Relaxed structures: Ge2H6O2S

In Ge2H6O2S, every S atom was replaced by Se or Te. Each began in the structure of Ge2H6O2S, and the atoms and the lattice relaxed within its symmetry.

Ge2H6O2S (Cmcm), relaxed in r2SCAN+D3(BJ)-ATM (our DFT code):
{"group": "Cmcm", "cell": {"a": 7.708, "b": 9.475, "c": 8.467}, "sites": [["Ge", "8f", 0, 0.2887, 0.0342], ["H", "8f", 0, 0.1925, 0.6085], ["H", "16h", 0.1633, 0.3757, 0.0551], ["O", "8g", 0.1626, 0.0572, 0.25], ["S", "4c", 0, 0.138, 0.25]]}

Ge2H6O2Se (Cmcm), unstable to distortion according to a learned potential, relaxed in rVV10 (our DFT code):
{"group": "Cmcm", "cell": {"a": 7.302, "b": 9.498, "c": 8.567}, "sites": [["Ge", "8f", 0, 0.2999, 0.0166], ["H", "8f", 0, 0.2021, 0.6254], ["H", "16h", 0.1754, 0.3829, 0.0515], ["O", "8g", 0.1936, 0.0375, 0.25], ["Se", "4c", 0, 0.1353, 0.25]]}

Ge2H6O2Se (Cmcm), unstable to distortion according to a learned potential, relaxed in r2SCAN+D3(BJ) (our DFT code):
{"group": "Cmcm", "cell": {"a": 7.423, "b": 9.466, "c": 8.565}, "sites": [["Ge", "8f", 0, 0.2962, 0.0212], ["H", "8f", 0, 0.1974, 0.6174], ["H", "16h", 0.1702, 0.3801, 0.0502], ["O", "8g", 0.1863, 0.0421, 0.25], ["Se", "4c", 0, 0.1374, 0.25]]}

Ge2H6O2Se (Cmcm), unstable to distortion according to a learned potential, relaxed in r2SCAN+D3(BJ)-ATM (our DFT code):
{"group": "Cmcm", "cell": {"a": 7.463, "b": 9.482, "c": 8.591}, "sites": [["Ge", "8f", 0, 0.2956, 0.0216], ["H", "8f", 0, 0.1966, 0.6163], ["H", "16h", 0.1693, 0.3795, 0.0498], ["O", "8g", 0.1853, 0.0423, 0.25], ["Se", "4c", 0, 0.1374, 0.25]]}

Ge2H6O2Te (Cmcm), unstable to distortion according to a learned potential, relaxed in rVV10 (our DFT code):
{"group": "Cmcm", "cell": {"a": 7.197, "b": 9.68, "c": 8.87}, "sites": [["Ge", "8f", 0, 0.3049, 0.0049], ["H", "8f", 0, 0.2075, 0.6312], ["H", "16h", 0.178, 0.3854, 0.04], ["O", "8g", 0.2127, 0.0235, 0.25], ["Te", "4c", 0, 0.134, 0.25]]}

Ge2H6O2Te (Cmcm), unstable to distortion according to a learned potential, relaxed in r2SCAN+D3(BJ) (our DFT code):
{"group": "Cmcm", "cell": {"a": 7.274, "b": 9.62, "c": 8.864}, "sites": [["Ge", "8f", 0, 0.3014, 0.0085], ["H", "8f", 0, 0.2026, 0.6242], ["H", "16h", 0.1738, 0.3832, 0.0373], ["O", "8g", 0.2058, 0.0273, 0.25], ["Te", "4c", 0, 0.1363, 0.25]]}

Ge2H6O2Te (Cmcm), unstable to distortion according to a learned potential, relaxed in r2SCAN+D3(BJ)-ATM (our DFT code):
{"group": "Cmcm", "cell": {"a": 7.313, "b": 9.637, "c": 8.885}, "sites": [["Ge", "8f", 0, 0.3009, 0.009], ["H", "8f", 0, 0.2024, 0.6234], ["H", "16h", 0.1729, 0.3828, 0.0374], ["O", "8g", 0.2047, 0.0275, 0.25], ["Te", "4c", 0, 0.1361, 0.25]]}

Ge2H6O2Se (Cmcm), held on the lattice of Ge2H6O2S, relaxed in HSE06+D3 (VASP):
{"group": "Cmcm", "cell": {"a": 7.822, "b": 9.509, "c": 8.536}, "sites": [["Ge", "8f", 0, 0.2921, 0.0214], ["H", "8f", 0, 0.1932, 0.6172], ["H", "16h", 0.162, 0.376, 0.0489], ["O", "8g", 0.1766, 0.0409, 0.25], ["Se", "4c", 0, 0.1354, 0.25]]}

Ge2H6O2Se (Cmcm), held on the lattice of Ge2H6O2S, relaxed in rVV10 (our DFT code):
{"group": "Cmcm", "cell": {"a": 7.563, "b": 9.436, "c": 8.424}, "sites": [["Ge", "8f", 0, 0.2972, 0.0154], ["H", "8f", 0, 0.1997, 0.6295], ["H", "16h", 0.1696, 0.3808, 0.0507], ["O", "8g", 0.187, 0.0324, 0.25], ["Se", "4c", 0, 0.1305, 0.25]]}

Ge2H6O2Se (Cmcm), held on the lattice of Ge2H6O2S, relaxed in r2SCAN+D3(BJ) (our DFT code):
{"group": "Cmcm", "cell": {"a": 7.67, "b": 9.448, "c": 8.445}, "sites": [["Ge", "8f", 0, 0.2935, 0.0194], ["H", "8f", 0, 0.1947, 0.6212], ["H", "16h", 0.165, 0.3777, 0.0483], ["O", "8g", 0.1804, 0.0386, 0.25], ["Se", "4c", 0, 0.1339, 0.25]]}

Ge2H6O2Se (Cmcm), held on the lattice of Ge2H6O2S, relaxed in r2SCAN+D3(BJ)-ATM (our DFT code):
{"group": "Cmcm", "cell": {"a": 7.719, "b": 9.467, "c": 8.477}, "sites": [["Ge", "8f", 0, 0.2929, 0.0201], ["H", "8f", 0, 0.1942, 0.6199], ["H", "16h", 0.1639, 0.3771, 0.0484], ["O", "8g", 0.1792, 0.0387, 0.25], ["Se", "4c", 0, 0.1337, 0.25]]}
